Tetragonal Sr5Bi2O2 from first principles

The starting structure is a calculated one from the Alexandria database (agm005567803).

How was it computed?
VASP relaxed the cell in r2SCAN, with PBE PAW potentials (O, Sr_sv, Bi_d), a 520 eV cutoff, Gaussian smearing of 0.02 eV. That geometry also served for the hybrid HSE06 (VASP). A copy was also relaxed with PBEsol (VASP).

Computing times, on virtual CPUs of a shared Intel Xeon server
Method | k-points | One run
r2SCAN (VASP) | 5×5×3 | 4 min on 1 CPU
PBEsol (VASP) | 5×5×3 | 1.7 min on 1 CPU
MS0 (VASP) | 5×5×3 | 4.2 min on 2 CPUs
SCAN (VASP) | 5×5×3 | 3.1 min on 2 CPUs
r2SCAN50 (VASP) | 3×3×1 | 1.8 min on 4 CPUs
HSE06 (VASP) | 3×3×1 | 69 s on 4 CPUs
One run is the wall time to compute the 9-atom cell from scratch, at fixed geometry with those k-points, plus any analysis of its bands, orbitals and charges, which differs between methods.

Spin-orbit coupling is left out of the properties listed below, though the crystal holds Bi.

What does the calculation predict?
Property | Method and value
Band gap (eV) | r2SCAN gives 0.98, HSE06 gives 1.20, PBEsol gives 0.53
Formation energy (eV/atom) | r2SCAN gives −1.954, PBEsol gives −1.771
Volume per atom (Å³) | r2SCAN gives 29.05, PBEsol gives 28.23
Bulk modulus (GPa) | r2SCAN gives 46, PBEsol gives 46
Harmonic-mean electron mass (m_e) | r2SCAN gives 0.217, PBEsol gives 0.160
Harmonic-mean hole mass (m_e) | r2SCAN gives 0.22, PBEsol gives 0.16

In r2SCAN the gap is direct; the valence edge is mainly Bi p; the conduction edge is mainly Sr d. r2SCAN50 typically makes a semiconductor's gap 2.2 eV too wide. The hybrid r2SCAN50 in the program VASP disagrees on the band gap, giving 3.36 eV.

What is known of its stability?
At 0 K, PBEsol finds no imaginary vibration at the zone centre.

Where are the atoms?
{"space_group": "P4/mmm (No. 123)", "abc_angstrom": [5.094, 5.094, 10.078], "angles": [90, 90, 90], "sites": [["O", "2g", 0, 0, 0.2404], ["Sr", "1a", 0, 0, 0], ["Sr", "4i", 0, 0.5, 0.2797], ["Bi", "1c", 0.5, 0.5, 0], ["Bi", "1d", 0.5, 0.5, 0.5]]}